Relaxed structures: W2Ru3Ir3

One point defect at a time was put into W2Ru3Ir3: W-on-Ru antisite; Ir vacancy. The perfect cell has 24 atoms. Its lattice was held, and the atoms relaxed.

W2Ru3Ir3 (P-6m2), relaxed in PBEsol:
{"group": "P-6m2", "cell": {"a": 5.458, "c": 4.357}, "sites": [["Ir", "3k", 0.3353, 0.1677, 0.5], ["Ru", "3j", 0.5008, 0.0016, 0], ["W", "1a", 0, 0, 0], ["W", "1d", "1/3", "2/3", 0.5]]}

A neutral W-on-Ru antisite in W2Ru3Ir3 (P-6m2), 24-atom cell, relaxed in r2SCAN:
24
Lattice="5.4792 0 4.3727 -2.7396 4.7451 4.3727 -2.7396 -4.7451 4.3727" pbc="T T T"
Ir -0.01 -1.579 2.189
W -1.38 -2.366 4.373
Ru -2.709 0.002 4.368
W -0.003 0.011 4.383
Ru 2.752 0.015 4.371
Ru -1.376 2.354 4.374
Ru 1.378 2.364 4.37
W 2.72 -1.569 6.487
Ir -1.377 -3.947 6.557
Ir 1.367 -3.948 6.552
W -2.76 -1.571 6.631
Ir -0.008 -1.588 6.563
Ir -4.108 0.801 6.555
Ir -1.376 0.79 6.566
Ir 1.376 0.796 6.567
Ir 4.104 0.794 6.559
W -0.006 3.167 6.559
Ir 2.738 3.156 6.551
W 0.007 -0.004 8.745
Ru -1.362 2.358 8.739
Ru 1.382 2.37 8.748
W 2.729 4.742 8.735
Ru 1.383 -2.4 8.75
Ru -2.723 0 8.752

A neutral W-on-Ru antisite in W2Ru3Ir3 (P-6m2), 24-atom cell, relaxed in PBEsol:
24
Lattice="5.458 0 4.3569 -2.729 4.7267 4.3569 -2.729 -4.7267 4.3569" pbc="T T T"
Ir -0.008 -1.574 2.181
W -1.37 -2.36 4.357
Ru -2.7 0.004 4.353
W 0 0.016 4.367
Ru 2.741 0.014 4.355
Ru -1.37 2.346 4.359
Ru 1.372 2.354 4.353
Ir -1.37 -3.932 6.533
Ir 1.359 -3.932 6.529
Ir -0.007 -1.583 6.539
W 2.711 -1.564 6.474
Ir -4.091 0.798 6.532
Ir -1.373 0.79 6.541
Ir 1.373 0.794 6.543
Ir 4.085 0.792 6.535
Ir 2.728 3.141 6.528
W -0.005 3.154 6.535
W -2.748 -1.566 6.597
Ru 1.375 -2.39 8.718
Ru -2.712 -0.002 8.72
W 0.004 -0.003 8.714
Ru -1.355 2.349 8.708
Ru 1.376 2.361 8.718
W 2.715 4.719 8.703

A neutral Ir vacancy in W2Ru3Ir3 (P-6m2), 24-atom cell, relaxed in r2SCAN:
23
Lattice="5.4792 0 4.3727 -2.7396 4.7451 4.3727 -2.7396 -4.7451 4.3727" pbc="T T T"
Ir -1.374 0.773 2.192
Ru -1.367 -2.385 4.383
Ru -2.738 0.003 4.382
W 0.003 -0.002 4.373
Ru 2.764 0.028 4.351
Ru -1.372 2.37 4.363
Ir -1.369 -3.949 6.551
W -2.753 -1.574 6.559
Ir -0.004 -1.585 6.567
W 2.712 -1.613 6.557
Ir -4.1 0.795 6.562
Ir -1.357 0.803 6.554
Ir 1.374 0.785 6.56
Ir -2.732 3.162 6.558
W 0.013 3.203 6.561
Ir 2.741 3.153 6.556
W 2.713 -4.736 8.724
Ru -1.357 -2.369 8.735
Ru 1.361 -2.415 8.73
Ru 1.37 2.372 8.745
Ru -2.707 0.029 8.76
W -0.021 0.019 8.766
Ru -1.382 2.337 8.767

A neutral Ir vacancy in W2Ru3Ir3 (P-6m2), 24-atom cell, relaxed in PBEsol:
23
Lattice="5.458 0 4.3569 -2.729 4.7267 4.3569 -2.729 -4.7267 4.3569" pbc="T T T"
Ru 2.75 0.027 4.339
Ru -1.365 2.36 4.35
Ru -1.36 -2.376 4.366
Ru -2.727 0.002 4.364
W 0.004 -0.002 4.357
Ir -1.359 -3.933 6.527
W -2.742 -1.568 6.535
Ir -0.002 -1.583 6.543
W 2.701 -1.609 6.533
Ir -4.082 0.792 6.537
Ir -1.354 0.801 6.532
Ir 1.37 0.784 6.539
Ir 4.088 0.772 6.539
Ir -2.723 3.149 6.532
Ir 2.731 3.139 6.534
W 0.015 3.192 6.537
W 2.702 -4.716 8.692
Ru -1.351 -2.36 8.704
Ru 1.353 -2.402 8.702
Ru -2.701 0.029 8.726
W -0.022 0.018 8.735
Ru -1.377 2.332 8.732
Ru 1.366 2.363 8.714
